Relaxed structures: In2TeSe

A second layer was laid on a sheet of In2TeSe, in different stackings. The atoms and the in-plane lattice relaxed, and the threefold axis kept the layers from sliding.

A sheet of In2TeSe, relaxed in PBE+D3(BJ) (GPAW):
4
Lattice="4.1567 0 0 -2.0784 3.5998 0 0 0 18.4692" pbc="T T F"
Se 0 2.4 6.491
In 0 0 7.712
In 0 0 10.495
Te 0 2.4 11.976

A sheet of In2TeSe, two layers, parallel, Se over Te, relaxed in PBE+D3(BJ) (GPAW):
8
Lattice="4.1531 0 0 -2.0765 3.5967 0 0 0 27.645" pbc="T T F"
Se 0 2.398 6.406
In 0 0 7.627
In 0 0 10.41
Te 0 2.398 11.894
Se 0 2.398 15.751
In 0 0 16.973
In 0 0 19.755
Te 0 2.398 21.238

A sheet of In2TeSe, two layers, parallel, Se over a hollow, relaxed in PBE+D3(BJ) (GPAW):
8
Lattice="4.1632 0 0 -2.0816 3.6055 0 0 0 26.945" pbc="T T F"
Se 0 2.404 6.478
In 0 0 7.693
In 0 0 10.476
Te 0 2.404 11.945
Se 2.082 1.202 14.995
In 0 2.404 16.208
In 0 2.404 18.991
Te 2.082 1.202 20.468

A sheet of In2TeSe, two layers, turned 180°, Se over In, relaxed in PBE+D3(BJ) (GPAW):
8
Lattice="4.1587 0 0 -2.0793 3.6015 0 0 0 26.945" pbc="T T F"
Se 0 2.401 6.437
In 0 0 7.655
In 0 0 10.439
Te 0 2.401 11.915
Se 0 0 15.028
In 0 2.401 16.245
In 0 2.401 19.028
Te 0 0 20.508

A sheet of In2TeSe, two layers, turned 180°, Se over Te, relaxed in PBE+D3(BJ) (GPAW):
8
Lattice="4.1529 0 0 -2.0765 3.5966 0 0 0 27.645" pbc="T T F"
Se 0 2.398 6.407
In 0 0 7.628
In 0 0 10.411
Te 0 2.398 11.895
Se 0 2.398 15.75
In 2.076 1.199 16.972
In 2.076 1.199 19.754
Te 0 2.398 21.237
